Relaxed structures: LuNi2Si2

One point defect at a time was put into strained LuNi2Si2: Ni vacancy; Lu-on-Ni antisite. The perfect cell has 25 atoms. Its lattice was held, and the atoms relaxed.

LuNi2Si2 (I4/mmm), under -1% of biaxial strain in the (001) plane, relaxed in PBEsol (VASP):
{"group": "I4/mmm", "cell": {"a": 3.831, "c": 9.515}, "sites": [["Lu", "2a", 0, 0, 0], ["Ni", "4d", 0, 0.5, 0.25], ["Si", "4e", 0, 0, 0.3762]]}

A neutral Ni vacancy in LuNi2Si2 (I4/mmm), under -1% of biaxial strain in the (001) plane, 25-atom cell, relaxed in PBEsol (VASP):
{"group": "I-4", "cell": {"a": 8.566, "c": 9.515}, "sites": [["Lu", "2c", 0, 0.5, 0.25], ["Lu", "8g", 0.1026, 0.7976, 0.7496], ["Ni", "2a", 0, 0, 0], ["Ni", "8g", 0.1032, 0.3, 0.0013], ["Ni", "8g", 0.1054, 0.3065, 0.4977], ["Si", "4f", 0, 0.5, 0.6258], ["Si", "8g", 0.0918, 0.8162, 0.387], ["Si", "8g", 0.0971, 0.8038, 0.1322]]}

A neutral Lu-on-Ni antisite in LuNi2Si2 (I4/mmm), under -1% of biaxial strain in the (001) plane, 25-atom cell, relaxed in PBEsol (VASP):
{"group": "I-4", "cell": {"a": 8.566, "c": 9.515}, "sites": [["Lu", "2b", 0, 0, 0.5], ["Lu", "2c", 0, 0.5, 0.25], ["Lu", "8g", 0.0964, 0.8005, 0.7605], ["Ni", "2a", 0, 0, 0], ["Ni", "8g", 0.0985, 0.2962, 0.5074], ["Ni", "8g", 0.1031, 0.3046, 0.9953], ["Si", "4f", 0, 0.5, 0.628], ["Si", "8g", 0.099, 0.795, 0.1151], ["Si", "8g", 0.1068, 0.7787, 0.3539]]}
